Hexagonal Cr2SbP2 from first principles

The starting structure is that of Ni2SbTe2 (P6_3/mmc), with Te replaced by P and Ni replaced by Cr.

rev-vdW-DF2: plane-wave DFT (VASP), gave the structure
r2SCAN+rVV10: meta-GGA DFT (VASP), at the rev-vdW-DF2 geometry

Computing times, on virtual CPUs of a shared server
Method | k-points | One run
rev-vdW-DF2 (VASP) | 12×12×2 | 2.3 min on 4 CPUs
r2SCAN+rVV10 (VASP) | 12×12×2 | 4.2 min on 4 CPUs
One run is the wall time to compute the 10-atom cell from scratch, at fixed geometry with those k-points, plus any analysis of its bands, orbitals and charges, which differs between methods.

A machine-learned potential finds that this structure, once disturbed, distorts and gains at least 138 meV per atom. The density of states is a broadened average over interpolated bands, and can be 20% or more from the value at the Fermi level itself. The properties listed below are for a state with no moment on Cr. The formation energy's elemental references include orthorhombic P.

Formation energy (eV/atom): rev-vdW-DF2 gives 0.083
Volume per atom (Å³): rev-vdW-DF2 gives 14.83
Density of states at E_F (states/eV per atom): rev-vdW-DF2 gives 1.01, r2SCAN+rVV10 gives 0.90

It has no band gap in rev-vdW-DF2, and the states at the Fermi level are mainly Cr d.

In rev-vdW-DF2 it is unstable against its elements.

The crystal is hexagonal (P63/mmc). Its primitive cell in JSON:
{"lattice_angstrom": [[3.0926, 0.0, 0.0], [-1.5463, 2.6782, 0.0], [0.0, 0.0, 17.9002]], "species": ["P", "P", "P", "P", "Cr", "Cr", "Cr", "Cr", "Sb", "Sb"], "fractional": [[0.3333, 0.6667, 0.5571], [0.6667, 0.3333, 0.0571], [0.6667, 0.3333, 0.4429], [0.3333, 0.6667, 0.9429], [0.0, 0.0, 0.1393], [0.0, 0.0, 0.6393], [0.0, 0.0, 0.8607], [0.0, 0.0, 0.3607], [0.3333, 0.6667, 0.25], [0.6667, 0.3333, 0.75]]}